Relaxed structures: SiO2

The amount of Sb in SiO2 was varied, by putting it in place of one Si atom in cells of 36 and 12 atoms. In each cell the atoms and the lattice relaxed.

Sb substituting for Si in SiO2 (P6322), 8.33% Sb, spin-polarized, relaxed in PBEsol (Quantum ESPRESSO):
{"group": "P3", "cell": {"a": 8.781, "c": 8.789}, "sites": [["O", "1a", 0, 0, 0.76], ["O", "1b", "1/3", "2/3", 0.7033], ["O", "1c", "2/3", "1/3", 0.7473], ["O", "3d", 0.0543, 0.1953, 0.0034], ["O", "3d", 0.1111, 0.5209, 0.045], ["O", "3d", 0.1915, 0.4741, 0.4523], ["O", "3d", 0.1938, 0.0493, 0.5186], ["O", "3d", 0.3342, 0.0586, 0.254], ["O", "3d", 0.467, 0.2114, 0.9909], ["O", "3d", 0.5281, 0.1376, 0.5036], ["Sb", "1b", "1/3", "2/3", 0.9364], ["Si", "1a", 0, 0, 0.577], ["Si", "1a", 0, 0, 0.9426], ["Si", "1b", "1/3", "2/3", 0.5186], ["Si", "1c", "2/3", "1/3", 0.5641], ["Si", "1c", "2/3", "1/3", 0.9302], ["Si", "3d", 0.3343, 0.0118, 0.4321], ["Si", "3d", 0.3375, 0.0253, 0.0736]]}

Sb substituting for Si in SiO2 (P6322), 25% Sb, spin-polarized, relaxed in PBEsol (Quantum ESPRESSO):
12
Lattice="5.1577 0 0 -2.5789 4.4667 0 0 0 9.3302" pbc="T T T"
O -0.794 1.657 0.229
O 1.541 2.951 0.229
O -0.747 4.326 0.229
Si 0 2.978 0.787
O 0 2.978 2.396
Si 0 2.978 4.01
O 2.928 0.001 4.536
O 1.116 1.931 4.536
O 3.693 2.535 4.536
Si 2.579 1.489 5.081
O 2.579 1.489 6.704
Sb 2.579 1.489 8.712
